Relaxed structures: VAs

Films of VAs with (001) faces were cut to different thicknesses. Each has the bulk's composition, and bare surfaces. The in-plane lattice was held at the bulk's, and all atoms relaxed.

VAs (Pnma), relaxed in PBE (VASP):
{"group": "Pnma", "cell": {"a": 5.863, "b": 3.339, "c": 6.269}, "sites": [["As", "4c", 0.1931, 0.25, 0.4265], ["V", "4c", 0.0051, 0.25, 0.8174]]}

The (001) surface of VAs (Pnma), 6.3 Å film, relaxed in PBE (VASP):
8
Lattice="5.8635 0 0 0 3.3389 0 0 0 18.3455" pbc="T T F"
As 4.833 2.504 6.29
V 3.393 0.835 7.441
V 5.744 0.835 8.066
As 1.763 2.504 8.434
As 4.1 0.835 9.912
V 0.12 2.504 10.279
V 2.47 2.504 10.905
As 1.031 0.835 12.055

The (001) surface of VAs (Pnma), 9.4 Å film, relaxed in PBE (VASP):
12
Lattice="5.8635 0 0 0 3.3389 0 0 0 21.4795" pbc="T T F"
As 4.726 2.504 6.332
V 3.228 0.835 7.371
V 5.739 0.835 8.037
As 1.741 2.504 8.588
As 4.038 0.835 9.743
V 5.813 2.504 10.286
V 2.881 2.504 11.193
As 1.106 0.835 11.737
As 4.673 2.504 12.891
V 2.807 0.835 13.443
V 0.296 0.835 14.109
As 1.794 2.504 15.148

The (001) surface of VAs (Pnma), 12.5 Å film, relaxed in PBE (VASP):
16
Lattice="5.8635 0 0 0 3.3389 0 0 0 24.6135" pbc="T T F"
As 4.816 2.504 6.321
V 3.325 0.835 7.376
V 5.815 0.835 8.031
As 1.824 2.504 8.588
As 4.121 0.835 9.75
V 0.05 2.504 10.298
V 2.878 2.504 11.163
As 1.132 0.835 11.86
As 4.731 2.504 12.754
V 2.985 0.835 13.45
V 5.814 0.835 14.316
As 1.742 2.504 14.863
As 4.039 0.835 16.025
V 0.048 2.504 16.583
V 2.539 2.504 17.237
As 1.048 0.835 18.292
